Relaxed structures: CuInO2

Films of CuInO2 with (11-20) faces were cut to different thicknesses. Each has the bulk's composition, and bare surfaces. Indices refer to the conventional cell of the ordered crystal (R3m). The in-plane lattice was held at the bulk's, and all atoms relaxed.

The (11-20) surface of CuInO2 (R3m), 3.5 Å film, relaxed in PBE (GPAW):
8
Lattice="5.8047 -0.0033 0 -2.0849 5.6582 0 0 0 14.7404" pbc="T T F"
O 2.81 1.827 6.274
O -0.872 4.922 6.756
In 4.462 2.944 6.897
Cu 3.012 0.202 7.213
Cu 1.97 3.031 7.527
In 5.504 0.115 7.843
O 0.17 2.093 7.985
O 1.768 4.656 8.466

The (11-20) surface of CuInO2 (R3m), 5.2 Å film, relaxed in PBE (GPAW):
12
Lattice="5.8047 -0.0033 0 -2.0849 5.6582 0 0 0 16.4809" pbc="T T F"
In -0.89 2.767 6.443
O 2.974 2.127 6.649
O -1.035 4.826 6.585
Cu 2.534 0.336 6.855
O 0.039 1.969 8.24
Cu 2.063 2.92 8.24
O 1.65 4.861 8.24
In 3.622 5.487 8.24
Cu 2.534 0.336 9.626
O 2.974 2.127 9.832
O -1.035 4.826 9.896
In -0.89 2.767 10.038

The (11-20) surface of CuInO2 (R3m), 7.0 Å film, relaxed in PBE (GPAW):
16
Lattice="5.8047 -0.0033 0 -2.0849 5.6582 0 0 0 18.2213" pbc="T T F"
In -0.869 2.744 6.393
O -0.994 4.822 6.572
O 2.989 2.168 6.818
Cu 2.526 0.377 6.865
O 1.655 4.898 8.192
In 3.662 5.515 8.181
O -0.059 1.987 8.294
Cu 2.024 2.941 8.332
Cu 3.066 0.112 9.89
O -1.101 4.816 9.927
O 2.698 2.068 10.03
In 4.705 2.686 10.04
Cu 1.484 3.206 11.356
O 1.946 4.997 11.403
O 0.049 1.993 11.649
In -1.912 5.573 11.828
